Monoclinic Zr2CoRuSi2 from first principles

This crystal was derived from ZrCoSi (Cmcm) by replacing 50% of the Co by Ru in an ordered pattern.

How was it computed?
We optimised the atoms and lattice with plane-wave r2SCAN, keeping the symmetry. For comparison we relaxed it with the hybrid HSE06, PBEsol and the machine-learned potential PET-OMat-S.

Computing times, on virtual CPUs of a shared AMD EPYC server
Method | k-points | One run
r2SCAN | 11×11×7 | 86 s on 1 CPU
PBEsol | 11×11×7 | 63 s on 1 CPU
r2SCAN (second run) | 11×11×7 | 53 s on 1 CPU
HSE06 | 9×9×6 | 39 s on 6 CPUs
HISS | 9×9×6 | 46 s on 6 CPUs
PET-OMat-S | n/a | under 1 s on 1 CPU
One run is the wall time to compute the 6-atom cell from scratch, at fixed geometry with those k-points, plus any analysis of its bands, orbitals and charges, which differs between methods.

The properties listed below are for a state with no moment on Co. HSE06 tends to make a metal's bands too wide and its moments too large, so a GGA is often nearer to measurement. The density of states is a broadened average over interpolated bands, and can be 20% or more from the value at the Fermi level itself.

What does the calculation predict?
Property | r2SCAN | HSE06 | PBEsol | PET-OMat-S
Formation energy (eV/atom) | −0.854 | −0.858 | −0.909 | −0.839
Volume per atom (Å³) | 15.39 | 15.22 | 15.12 | 15.58
Bulk modulus (GPa) | 190 | 196 | 193 | 169
Density of states at E_F (states/eV per atom) | 0.50 | 0.32 | 0.57 | n/a
Shear modulus (GPa) | 107 | 117 | 105 | 95
Debye temperature from elasticity (K) | 514 | 536 | 507 | 484
Highest phonon at Γ (cm⁻¹) | n/a | n/a | 406 | 387

It has no band gap in r2SCAN. It has none in HSE06 or HISS either.

What is known of its stability?
At 0 K, PBEsol finds no imaginary vibration at the zone centre, though PET-OMat-S finds it unstable, with imaginary vibration in a supercell of 48 atoms (down to 77i cm⁻¹).

Where are the atoms?
Monoclinic, C2/m (No. 12), with a = 9.817 Å, b = 3.510 Å, c = 5.361 Å, β = 91.4°
Si 4i (0.410, 0, 0.270)
Ru 2a (0, 0, 0)
Co 2c (0, 0, 1/2)
Zr 4i (0.697, 0, 0.246)